Relaxed structures: CdS

In CdS, one S atom in 18 was replaced by P, Se or Sb. All runs used one cell of 36 atoms, in which the atoms and the lattice relaxed.

P substituting for S in CdS (P63mc), 1 in 18, spin-polarized, relaxed in PBEsol (VASP):
{"group": "R3m", "cell": {"a": 12.375, "c": 20.207}, "sites": [["Cd", "3a", 0, 0, 0.2777], ["Cd", "3a", 0, 0, 0.6109], ["Cd", "3a", 0, 0, 0.9466], ["Cd", "9b", 0.1087, 0.2175, 0.1119], ["Cd", "9b", 0.1101, 0.5551, 0.443], ["Cd", "9b", 0.111, 0.222, 0.4452], ["Cd", "18c", 0.0009, 0.3354, 0.6115], ["P", "3a", 0, 0, 0.0693], ["S", "3a", 0, 0, 0.4034], ["S", "3a", 0, 0, 0.736], ["S", "9b", 0.1099, 0.5549, 0.9043], ["S", "9b", 0.1105, 0.5552, 0.237], ["S", "9b", 0.1109, 0.2218, 0.9013], ["S", "18c", 0.0014, 0.3342, 0.0701]]}

Se substituting for S in CdS (P63mc), 1 in 18, relaxed in PBEsol (VASP):
{"group": "R3m", "cell": {"a": 12.419, "c": 20.212}, "sites": [["Cd", "3a", 0, 0, 0.2781], ["Cd", "3a", 0, 0, 0.6062], ["Cd", "3a", 0, 0, 0.9443], ["Cd", "9b", 0.1045, 0.5523, 0.4464], ["Cd", "9b", 0.1105, 0.5552, 0.1104], ["Cd", "9b", 0.1109, 0.2218, 0.1114], ["Cd", "18c", 0.0007, 0.3338, 0.2781], ["S", "3a", 0, 0, 0.07], ["S", "3a", 0, 0, 0.4034], ["S", "9b", 0.1095, 0.5548, 0.2355], ["S", "9b", 0.1103, 0.5551, 0.5713], ["S", "9b", 0.1111, 0.2221, 0.2368], ["S", "18c", 0.0002, 0.3346, 0.7366], ["Se", "3a", 0, 0, 0.7361]]}
